Relaxed structures: LaCoAl4

Films of LaCoAl4 with (001) faces were cut to different thicknesses. Each has the bulk's composition, and bare surfaces. The in-plane lattice was held at the bulk's, and all atoms relaxed.

The (001) surface of LaCoAl4 (Pmma), 6.9 Å film, relaxed in PBEsol (Quantum ESPRESSO):
12
Lattice="7.6221 0 0 0 4.0245 0 0 0 18.3708" pbc="T T F"
La 1.906 0 6.568
Al 4.351 2.012 7.126
Al 7.082 2.012 7.126
Co 5.717 0 7.909
Al 1.906 2.012 8.915
Al 0 0 9.185
Al 3.811 0 9.185
Al 5.717 2.012 9.456
Co 1.906 0 10.462
Al 0.54 2.012 11.244
Al 3.271 2.012 11.244
La 5.717 0 11.803

The (001) surface of LaCoAl4 (Pmma), 13.8 Å film, relaxed in PBEsol (Quantum ESPRESSO):
24
Lattice="7.6221 0 0 0 4.0245 0 0 0 25.2949" pbc="T T F"
La 1.906 0 6.586
Al 4.36 2.012 7.115
Al 7.073 2.012 7.115
Co 5.717 0 7.924
Al 1.906 2.012 8.893
Al 0 0 9.175
Al 3.811 0 9.175
Al 5.717 2.012 9.459
Co 1.906 0 10.471
Al 0.519 2.012 11.197
Al 3.292 2.012 11.197
La 5.717 0 11.874
La 1.906 0 13.421
Al 4.33 2.012 14.098
Al 7.103 2.012 14.098
Co 5.717 0 14.824
Al 1.906 2.012 15.836
Al 0 0 16.12
Al 3.811 0 16.12
Al 5.717 2.012 16.401
Co 1.906 0 17.371
Al 0.549 2.012 18.179
Al 3.262 2.012 18.179
La 5.717 0 18.708

The (001) surface of LaCoAl4 (Pmma), 20.8 Å film, relaxed in PBEsol (Quantum ESPRESSO):
36
Lattice="7.6221 0 0 0 4.0245 0 0 0 32.2189" pbc="T T F"
La 1.906 0 6.571
Al 4.358 2.012 7.106
Al 7.076 2.012 7.106
Co 5.717 0 7.921
Al 1.906 2.012 8.889
Al 0.005 0 9.169
Al 3.806 0 9.169
Al 5.717 2.012 9.45
Co 1.906 0 10.485
Al 0.516 2.012 11.194
Al 3.295 2.012 11.194
La 5.717 0 11.862
La 1.906 0 13.42
Al 4.346 2.012 14.085
Al 7.087 2.012 14.085
Co 5.717 0 14.84
Al 1.906 2.012 15.804
Al 0 0 16.109
Al 3.811 0 16.109
Al 5.717 2.012 16.415
Co 1.906 0 17.379
Al 0.535 2.012 18.134
Al 3.276 2.012 18.134
La 5.717 0 18.799
La 1.906 0 20.357
Al 4.327 2.012 21.025
Al 7.106 2.012 21.025
Co 5.717 0 21.733
Al 1.906 2.012 22.769
Al 3.816 0 23.05
Al 7.618 0 23.05
Al 5.717 2.012 23.33
Co 1.906 0 24.298
Al 0.547 2.012 25.113
Al 3.265 2.012 25.113
La 5.717 0 25.648
